Relaxed structures: MoCo

In MoCo, every Mo atom was replaced by Fe, Ta or W. Each began in the structure of MoCo, and the atoms and the lattice relaxed within its symmetry.

MoCo (Pmma), relaxed in r2SCAN (our DFT code):
{"group": "Pmma", "cell": {"a": 4.234, "b": 2.615, "c": 4.567}, "sites": [["Co", "2f", 0.25, 0.5, 0.3312], ["Mo", "2e", 0.25, 0, 0.816]]}

MoCo (Pmma), relaxed in LDA (our DFT code):
{"group": "Pmma", "cell": {"a": 4.178, "b": 2.59, "c": 4.508}, "sites": [["Co", "2f", 0.25, 0.5, 0.331], ["Mo", "2e", 0.25, 0, 0.816]]}

MoCo (Pmma), relaxed in r2SCAN+rVV10 (our DFT code):
{"group": "Pmma", "cell": {"a": 4.223, "b": 2.609, "c": 4.553}, "sites": [["Co", "2f", 0.25, 0.5, 0.3311], ["Mo", "2e", 0.25, 0, 0.8157]]}

MoCo (Pmma), relaxed in SCAN+rVV10 (VASP):
{"group": "Pmma", "cell": {"a": 4.22, "b": 2.609, "c": 4.541}, "sites": [["Co", "2f", 0.25, 0.5, 0.3301], ["Mo", "2e", 0.25, 0, 0.8148]]}

MoCo (Pmma), relaxed in HSE06 (our DFT code):
{"group": "Pmma", "cell": {"a": 4.212, "b": 2.589, "c": 4.552}, "sites": [["Co", "2f", 0.25, 0.5, 0.3311], ["Mo", "2e", 0.25, 0, 0.8147]]}

MoCo (Pmma), relaxed in WC (SIESTA):
{"group": "Pmma", "cell": {"a": 4.214, "b": 2.619, "c": 4.546}, "sites": [["Co", "2f", 0.25, 0.5, 0.3311], ["Mo", "2e", 0.25, 0, 0.8157]]}

FeCo (Pm-3m), spin-polarized, relaxed in r2SCAN (our DFT code):
{"group": "Pm-3m", "cell": {"a": 2.838}, "sites": [["Co", "1b", 0.5, 0.5, 0.5], ["Fe", "1a", 0, 0, 0]]}

FeCo (Pm-3m), spin-polarized, relaxed in r2SCAN+rVV10 (our DFT code):
{"group": "Pm-3m", "cell": {"a": 2.829}, "sites": [["Co", "1b", 0.5, 0.5, 0.5], ["Fe", "1a", 0, 0, 0]]}

FeCo (started in Pm-3m), spin-polarized, relaxed in SCAN+rVV10 (VASP):
{"group": "P4/mmm", "cell": {"a": 2.818, "c": 2.811}, "sites": [["Co", "1d", 0.5, 0.5, 0.5], ["Fe", "1a", 0, 0, 0]]}

FeCo (started in Pm-3m), spin-polarized, relaxed in HSE06 (our DFT code):
{"group": "P4/mmm", "cell": {"a": 2.866, "c": 2.874}, "sites": [["Co", "1d", 0.5, 0.5, 0.5], ["Fe", "1a", 0, 0, 0]]}

TaCo (Pmma), unstable to distortion according to a learned potential, relaxed in r2SCAN (our DFT code):
{"group": "Pmma", "cell": {"a": 4.331, "b": 2.765, "c": 4.639}, "sites": [["Co", "2f", 0.25, 0.5, 0.3106], ["Ta", "2e", 0.25, 0, 0.7799]]}

TaCo (Pmma), unstable to distortion according to a learned potential, relaxed in PBEsol (VASP):
{"group": "Pmma", "cell": {"a": 4.315, "b": 2.765, "c": 4.591}, "sites": [["Co", "2f", 0.25, 0.5, 0.3074], ["Ta", "2e", 0.25, 0, 0.7799]]}

TaCo (Pmma), unstable to distortion according to a learned potential, relaxed in r2SCAN+rVV10 (our DFT code):
{"group": "Pmma", "cell": {"a": 4.322, "b": 2.756, "c": 4.621}, "sites": [["Co", "2f", 0.25, 0.5, 0.3103], ["Ta", "2e", 0.25, 0, 0.7804]]}

TaCo (Pmma), unstable to distortion according to a learned potential, relaxed in SCAN+rVV10 (VASP):
{"group": "Pmma", "cell": {"a": 4.319, "b": 2.715, "c": 4.625}, "sites": [["Co", "2f", 0.25, 0.5, 0.311], ["Ta", "2e", 0.25, 0, 0.7815]]}

TaCo (Pmma), unstable to distortion according to a learned potential, relaxed in HSE06 (our DFT code):
{"group": "Pmma", "cell": {"a": 4.265, "b": 2.766, "c": 4.689}, "sites": [["Co", "2f", 0.25, 0.5, 0.3178], ["Ta", "2e", 0.25, 0, 0.78]]}

TaCo (Pmma), unstable to distortion according to a learned potential, relaxed in WC (SIESTA):
{"group": "Pmma", "cell": {"a": 4.326, "b": 2.759, "c": 4.589}, "sites": [["Co", "2f", 0.25, 0.5, 0.3074], ["Ta", "2e", 0.25, 0, 0.7812]]}

WCo (Pmma), relaxed in LDA (our DFT code):
{"group": "Pmma", "cell": {"a": 4.211, "b": 2.617, "c": 4.503}, "sites": [["Co", "2f", 0.25, 0.5, 0.3277], ["W", "2e", 0.25, 0, 0.8133]]}

WCo (Pmma), relaxed in r2SCAN+rVV10 (our DFT code):
{"group": "Pmma", "cell": {"a": 4.256, "b": 2.633, "c": 4.538}, "sites": [["Co", "2f", 0.25, 0.5, 0.3276], ["W", "2e", 0.25, 0, 0.8131]]}

WCo (Pmma), relaxed in SCAN+rVV10 (VASP):
{"group": "Pmma", "cell": {"a": 4.243, "b": 2.619, "c": 4.528}, "sites": [["Co", "2f", 0.25, 0.5, 0.328], ["W", "2e", 0.25, 0, 0.8136]]}

WCo (Pmma), relaxed in WC (SIESTA):
{"group": "Pmma", "cell": {"a": 4.253, "b": 2.643, "c": 4.541}, "sites": [["Co", "2f", 0.25, 0.5, 0.3277], ["W", "2e", 0.25, 0, 0.8136]]}
